Relaxed structures: HfAgZn2

In HfAgZn2, a fraction x of the Ag atoms was replaced by Au. Every composition used one cell of 12 atoms with 3 of these sites, and the atoms and the lattice relaxed.

HfAgZn2 (Immm), relaxed in PBEsol (our DFT code):
{"group": "Immm", "cell": {"a": 4.486, "b": 4.487, "c": 6.36}, "sites": [["Ag", "2c", 0, 0, 0.5], ["Hf", "2a", 0, 0, 0], ["Zn", "4j", 0, 0.5, 0.2501]]}

HfAgZn2 (Immm), relaxed in SOGGA (VASP):
{"group": "Immm", "cell": {"a": 4.469, "b": 4.471, "c": 6.332}, "sites": [["Ag", "2c", 0, 0, 0.5], ["Hf", "2a", 0, 0, 0], ["Zn", "4j", 0, 0.5, 0.2501]]}

HfAgZn2 (Immm), relaxed in r2SCAN (our DFT code):
{"group": "Immm", "cell": {"a": 4.516, "b": 4.519, "c": 6.399}, "sites": [["Ag", "2c", 0, 0, 0.5], ["Hf", "2a", 0, 0, 0], ["Zn", "4j", 0, 0.5, 0.25]]}

HfAgZn2 (Immm), relaxed in HSE06 (our DFT code):
{"group": "Immm", "cell": {"a": 4.553, "b": 4.556, "c": 6.459}, "sites": [["Ag", "2c", 0, 0, 0.5], ["Hf", "2a", 0, 0, 0], ["Zn", "4j", 0, 0.5, 0.25]]}

Hf3Ag2AuZn6 (Immm), relaxed in SOGGA (VASP):
{"group": "Immm", "cell": {"a": 4.467, "b": 6.328, "c": 13.405}, "sites": [["Ag", "4j", 0, 0.5, 0.3356], ["Au", "2d", 0, 0.5, 0], ["Hf", "2a", 0, 0, 0], ["Hf", "4i", 0, 0, 0.3304], ["Zn", "4h", 0, 0.246, 0.5], ["Zn", "8l", 0, 0.2524, 0.1662]]}

Hf3Ag2AuZn6 (Immm), relaxed in r2SCAN (our DFT code):
{"group": "Immm", "cell": {"a": 4.513, "b": 6.391, "c": 13.545}, "sites": [["Ag", "4j", 0, 0.5, 0.3366], ["Au", "2d", 0, 0.5, 0], ["Hf", "2a", 0, 0, 0], ["Hf", "4i", 0, 0, 0.3292], ["Zn", "4h", 0, 0.2439, 0.5], ["Zn", "8l", 0, 0.2537, 0.1657]]}

Hf3Ag2AuZn6 (Immm), relaxed in HSE06 (our DFT code):
{"group": "Immm", "cell": {"a": 4.547, "b": 6.444, "c": 13.646}, "sites": [["Ag", "4j", 0, 0.5, 0.3366], ["Au", "2d", 0, 0.5, 0], ["Hf", "2a", 0, 0, 0], ["Hf", "4i", 0, 0, 0.3289], ["Zn", "4h", 0, 0.2431, 0.5], ["Zn", "8l", 0, 0.2541, 0.1655]]}

Hf3AgAu2Zn6 (Immm), relaxed in r2SCAN (our DFT code):
{"group": "Immm", "cell": {"a": 4.518, "b": 6.349, "c": 13.596}, "sites": [["Ag", "2c", 0, 0, 0.5], ["Au", "4i", 0, 0, 0.1754], ["Hf", "2b", 0, 0.5, 0.5], ["Hf", "4j", 0, 0.5, 0.1591], ["Zn", "4g", 0, 0.2357, 0], ["Zn", "8l", 0, 0.2576, 0.3325]]}

HfAuZn2 (Immm), relaxed in PBEsol (our DFT code):
{"group": "Immm", "cell": {"a": 4.486, "b": 4.487, "c": 6.333}, "sites": [["Au", "2c", 0, 0, 0.5], ["Hf", "2a", 0, 0, 0], ["Zn", "4j", 0, 0.5, 0.2499]]}
